CaNi2Sb2 (P4/nmm)

This crystal was built from SrNi2Sb2 (I4/mmm) by replacing Sr by Ca, then relaxing it anew from a structure of space group P4/nmm.

We optimised the atoms and lattice with plane-wave r2SCAN in VASP, keeping the symmetry. We then ran the hybrid HSE06 (VASP) and the hybrid HSE12s (VASP) on the result. For comparison we relaxed it with the machine-learned potential PET-OMat-S.

Computing times, on virtual CPUs of a shared Intel Xeon server
Method | k-points | One run
r2SCAN (VASP) | 7×7×3 | not given
r2SCAN (GPAW) | 7×7×3 | 12 min on 8 CPUs
r2SCAN-L (VASP) | 7×7×3 | not given
r2SCAN+rVV10 (VASP) | 7×7×3 | not given
HSE06 (VASP) | 8×8×4 | not given
HSE12s (VASP) | 8×8×4 | not given
PET-OMat-S | n/a | under 1 s on 1 CPU
PBEsol+DMFT (w2dynamics) | 8×8×4 | not given
One run is the wall time to compute the 10-atom cell from scratch, at fixed geometry with those k-points, plus any analysis of its bands, orbitals and charges, which differs between methods. HSE06 (VASP) takes its exact exchange from every second k-point along each axis. DMFT's k-points and times are for primitive cells, which can have fewer atoms, and one run covers its bands and all the iterations of its loop.

The properties listed below are for a state with no moment on Ni. HSE06 tends to make a metal's bands too wide and its moments too large, so a GGA is often nearer to measurement. HSE12s tends to make a metal's bands too wide and its moments too large, so a GGA is often nearer to measurement. HSE12s is a refit of the screened hybrid HSE06, with more exact exchange of half the range. The density of states is a broadened average over interpolated bands, and can be 20% or more from the value at the Fermi level itself.

Method | Formation energy (eV/atom) | Volume per atom (Å³) | Density of states at E_F (states/eV per atom)
r2SCAN | −0.548 | 19.74 | 0.53
HSE06 | n/a | n/a | 0.38
PET-OMat-S | −0.505 | 20.08 | n/a
HSE12s | n/a | n/a | 0.37

It has no band gap in r2SCAN, and the states at the Fermi level are mainly Ni d. It has none in HSE06 or HSE12s either. Dynamical mean-field theory (PBEsol+DMFT in w2dynamics; U = 8.5 eV and J = 0.93 eV on Ni d; a static U of 2 eV on Sb p) describes the paramagnet at 600 K. Such results depend on U and J, and some true Mott insulators stay metals. The paramagnet is a Fermi liquid. It has a mass enhancement of 1.3 and no large unscreened d moment.

At 0 K, PET-OMat-S finds it unstable against strain.

{"space_group": "P4/nmm (No. 129, origin choice 1)", "abc_angstrom": [4.417, 4.417, 10.118], "angles": [90, 90, 90], "sites": [["Ni", "2a", 0, 0, 0], ["Ni", "2c", 0, 0.5, 0.3738], ["Ca", "2c", 0.5, 0, 0.2372], ["Sb", "2b", 0, 0, 0.5], ["Sb", "2c", 0, 0.5, 0.1269]]}